Computed properties of CuAu2SbSe4 (I-4)

This crystal was derived from Cu3SbSe4 (I-42m) by replacing 66.7% of the Cu by Au in an ordered pattern.

How was it computed?
r2SCAN: meta-GGA DFT (our DFT code), gave the structure
PBEsol: plane-wave DFT (our DFT code), relaxed for itself
PET-OMat-S: machine-learned potential, relaxed for itself
LDA: plane-wave DFT (Quantum ESPRESSO), at the r2SCAN geometry

Computing times, on virtual CPUs of a shared AMD EPYC server
Method | k-points | One run
r2SCAN (our DFT code) | 9×9×9 | 4.7 min on 1 CPU
PBEsol (our DFT code) | 9×9×9 | 2.3 min on 1 CPU
LDA (Quantum ESPRESSO) | 9×9×9 | not given
HSE06 (our DFT code) | 7×7×7 | 87 s on 12 CPUs
PET-OMat-S | n/a | under 1 s on 1 CPU
One run is the wall time to compute the 8-atom cell from scratch, at fixed geometry with those k-points, plus any analysis of its bands, orbitals and charges, which differs between methods.

The density of states is a broadened average over interpolated bands, and can be 20% or more from the value at the Fermi level itself.

What does the calculation predict?
Property | Method and value
Formation energy (eV/atom) | r2SCAN gives −0.055, PBEsol gives −0.008, PET-OMat-S gives −0.058
Volume per atom (Å³) | r2SCAN gives 25.40, PBEsol gives 24.84, PET-OMat-S gives 26.26
Bulk modulus (GPa) | PBEsol gives 68
Density of states within 0.4 eV of E_F (states/eV per atom) | r2SCAN gives 0.36, PBEsol gives 0.44, LDA gives 0.42
Shear modulus (GPa) | PBEsol gives 14
Debye temperature from elasticity (K) | PBEsol gives 156

It has no band gap in r2SCAN, and the states at the Fermi level are mainly Se p.

What is known of its stability?
At 0 K, r2SCAN finds a vibration that is very soft or unstable, though PBEsol finds no imaginary vibration at the zone centre.

Where are the atoms?
Tetragonal, I-4 (No. 82), with a = 5.938 Å, c = 11.528 Å
Au 2a (0, 0, 0), 2c (0, 1/2, 1/4)
Cu 2d (1/2, 0, 1/4)
Se 8g (0.266, 0.238, 0.3662)
Sb 2b (0, 0, 1/2)